Relaxed structures: Li2IrIn

One point defect at a time was put into Li2IrIn: In-on-Li antisite (next to 4 Ir and 4 Li); In vacancy; Ir vacancy. The perfect cell has 32 atoms. Its lattice was held, and the atoms relaxed.

Li2IrIn (F-43m), relaxed in PBEsol (GPAW):
{"group": "F-43m", "cell": {"a": 6.238}, "sites": [["In", "4c", 0.25, 0.25, 0.25], ["Ir", "4a", 0, 0, 0], ["Li", "4b", 0, 0, 0.5], ["Li", "4d", 0.25, 0.25, 0.75]]}

A neutral In-on-Li antisite (next to 4 Ir and 4 Li) in Li2IrIn (F-43m), 32-atom cell, relaxed in PBEsol (GPAW):
{"group": "F-43m", "cell": {"a": 12.477}, "sites": [["In", "4a", 0, 0, 0], ["In", "4b", 0, 0, 0.5], ["In", "4d", 0.25, 0.25, 0.75], ["In", "24g", 0.0045, 0.25, 0.25], ["Ir", "16e", 0.1241, 0.1241, 0.1241], ["Ir", "16e", 0.1258, 0.1258, 0.6258], ["Li", "4c", 0.25, 0.25, 0.25], ["Li", "16e", 0.1222, 0.1222, 0.8778], ["Li", "16e", 0.1235, 0.1235, 0.3765], ["Li", "24f", 0, 0, 0.2515]]}

A neutral In vacancy in Li2IrIn (F-43m), 32-atom cell, relaxed in PBEsol (GPAW):
{"group": "F-43m", "cell": {"a": 12.477}, "sites": [["In", "4b", 0, 0, 0.5], ["In", "24g", 0.0067, 0.25, 0.75], ["Ir", "16e", 0.1233, 0.1233, 0.6233], ["Ir", "16e", 0.1297, 0.1297, 0.1297], ["Li", "4c", 0.25, 0.25, 0.25], ["Li", "4d", 0.25, 0.25, 0.75], ["Li", "16e", 0.0879, 0.0879, 0.9121], ["Li", "16e", 0.1276, 0.1276, 0.3724], ["Li", "24f", 0, 0, 0.2549]]}

A neutral Ir vacancy in Li2IrIn (F-43m), 32-atom cell, relaxed in PBEsol (GPAW):
{"group": "F-43m", "cell": {"a": 12.477}, "sites": [["In", "16e", 0.1258, 0.1258, 0.3742], ["In", "16e", 0.128, 0.128, 0.872], ["Ir", "4b", 0, 0, 0.5], ["Ir", "24g", 0.0001, 0.25, 0.25], ["Li", "4c", 0.25, 0.25, 0.25], ["Li", "4d", 0.25, 0.25, 0.75], ["Li", "16e", 0.1239, 0.1239, 0.1239], ["Li", "16e", 0.1252, 0.1252, 0.6252], ["Li", "24f", 0, 0, 0.2571]]}
